Relaxed structures: SiO2

A uniaxial stress strained SiO2 along [001]. Positive strain is tensile. The atoms and the rest of the lattice relaxed, so that the only stress is the imposed one.

SiO2 (C2/c), -1% uniaxial strain along [001], relaxed in r2SCAN (VASP):
{"group": "C2/c", "cell": {"a": 13.768, "b": 4.856, "c": 8.637, "beta": 128.64}, "sites": [["O", "8f", 0.0627, 0.2295, 0.6827], ["O", "8f", 0.1069, 0.1579, 0.4306], ["O", "8f", 0.2124, 0.43, 0.1846], ["Si", "4e", 0, 0.0356, 0.75], ["Si", "8f", 0.1667, 0.2548, 0.6525]]}

SiO2 (C2/c), -1% uniaxial strain along [001], relaxed in PBEsol (VASP):
{"group": "C2/c", "cell": {"a": 13.856, "b": 4.922, "c": 8.707, "beta": 128.6}, "sites": [["O", "8f", 0.0631, 0.2264, 0.184], ["O", "8f", 0.1062, 0.1579, 0.9305], ["O", "8f", 0.214, 0.4414, 0.6872], ["Si", "4e", 0, 0.0337, 0.25], ["Si", "8f", 0.1669, 0.2469, 0.1533]]}

SiO2 (C2/c), +1% uniaxial strain along [001], relaxed in r2SCAN (VASP):
{"group": "C2/c", "cell": {"a": 13.844, "b": 4.858, "c": 8.811, "beta": 129.19}, "sites": [["O", "8f", 0.0675, 0.2183, 0.1932], ["O", "8f", 0.103, 0.1679, 0.9334], ["O", "8f", 0.2097, 0.4279, 0.6895], ["Si", "4e", 0, 0.025, 0.25], ["Si", "8f", 0.1664, 0.2545, 0.1553]]}

SiO2 (C2/c), +1% uniaxial strain along [001], relaxed in PBEsol (VASP):
{"group": "C2/c", "cell": {"a": 13.952, "b": 4.935, "c": 8.883, "beta": 129.14}, "sites": [["O", "8f", 0.0682, 0.2149, 0.6952], ["O", "8f", 0.1018, 0.1676, 0.4333], ["O", "8f", 0.212, 0.4423, 0.1931], ["Si", "4e", 0, 0.0232, 0.75], ["Si", "8f", 0.1667, 0.245, 0.6563]]}

SiO2 (C2/c), +2% uniaxial strain along [001], relaxed in r2SCAN (VASP):
{"group": "C2/c", "cell": {"a": 13.883, "b": 4.855, "c": 8.898, "beta": 129.48}, "sites": [["O", "8f", 0.0709, 0.2113, 0.7005], ["O", "8f", 0.1001, 0.1749, 0.4349], ["O", "8f", 0.208, 0.4255, 0.1928], ["Si", "4e", 0, 0.0181, 0.75], ["Si", "8f", 0.1663, 0.2551, 0.6573]]}

SiO2 (C2/c), +2% uniaxial strain along [001], relaxed in PBEsol (VASP):
{"group": "C2/c", "cell": {"a": 13.999, "b": 4.933, "c": 8.971, "beta": 129.45}, "sites": [["O", "8f", 0.072, 0.2076, 0.7033], ["O", "8f", 0.0985, 0.175, 0.4348], ["O", "8f", 0.2104, 0.4401, 0.1968], ["Si", "4e", 0, 0.0159, 0.75], ["Si", "8f", 0.1665, 0.2456, 0.6585]]}

SiO2 (C2/c), +2% uniaxial strain along [001], other dimensions held, relaxed in r2SCAN (VASP):
{"group": "C2/c", "cell": {"a": 13.916, "b": 4.859, "c": 8.898, "beta": 129.46}, "sites": [["O", "8f", 0.0714, 0.2116, 0.7016], ["O", "8f", 0.0995, 0.1742, 0.435], ["O", "8f", 0.2086, 0.4275, 0.1934], ["Si", "4e", 0, 0.0186, 0.75], ["Si", "8f", 0.1663, 0.254, 0.6576]]}

SiO2 (C2/c), +2% uniaxial strain along [001], other dimensions held, relaxed in PBEsol (VASP):
{"group": "C2/c", "cell": {"a": 14.007, "b": 4.929, "c": 8.971, "beta": 129.41}, "sites": [["O", "8f", 0.0722, 0.2073, 0.2038], ["O", "8f", 0.0983, 0.1754, 0.9348], ["O", "8f", 0.2104, 0.4398, 0.697], ["Si", "4e", 0, 0.0156, 0.25], ["Si", "8f", 0.1665, 0.2456, 0.1586]]}
